Computed properties of NaSnClBr2 (P4/mmm)

This crystal was modelled from CsPbClBr2 (P4/mmm; itself made from CsPbBr3 by substitution) by replacing Pb by Sn, then replacing Cs by Na.

Method
The geometry is from PBE (GPAW, 550 eV cutoff) under symmetry constraints. Values from the machine-learned potential PET-MAD-S 1.6, MS2 (VASP) and PBEsol (VASP) follow a separate relaxation.

Computing times, on virtual CPUs of a shared server
Method | k-points | One run
PBE (GPAW) | 4×4×5 | 42 s on 2 CPUs
PBEsol (VASP) | 4×4×5 | not given
MS2 (VASP) | 4×4×5 | not given
PET-MAD-S 1.6 | n/a | under 1 s on 1 CPU
One run is the wall time to compute the 5-atom cell from scratch, at fixed geometry with those k-points, plus any analysis of its bands, orbitals and charges, which differs between methods.

A machine-learned potential finds that this structure, once disturbed, distorts and gains at least 139 meV per atom. The formation energy's elemental references include the Br2 molecule.

Structure
The crystal is tetragonal (P4/mmm). Its primitive cell in extended XYZ format, in Å:
5
Lattice="5.8642 0 0 0 5.8642 0 0 0 5.492" pbc="T T T"
Cl 2.932 2.932 0
Br 2.932 0 2.746
Br 0 2.932 2.746
Na 0 0 0
Sn 2.932 2.932 2.746

Sn has 4 Br at 2.93 and 2 Cl at 2.75 Å.

Stability
At 0 K, PBE finds it unstable, with imaginary vibration at the zone centre (down to 87i cm⁻¹).

Properties
Property | PBE | PET-MAD-S 1.6 | MS2 | PBEsol
Band gap (eV) | 0.47 | n/a | 0.33 | 0.12
Formation energy (eV/atom) | −1.073 | −1.170 | n/a | −1.080
Volume per atom (Å³) | 37.77 | 36.63 | 36.41 | 35.90
Bulk modulus (GPa) | 21 | 22 | n/a | n/a
Harmonic-mean electron mass (m_e) | 0.110 | n/a | 0.078 | n/a
Harmonic-mean hole mass (m_e) | 0.06 | n/a | 0.04 | n/a
Shear modulus (GPa) | 7 | 7 | n/a | n/a

In PBE the gap is direct; the valence edge is mainly Sn s and Br p; the conduction edge is mainly Sn p.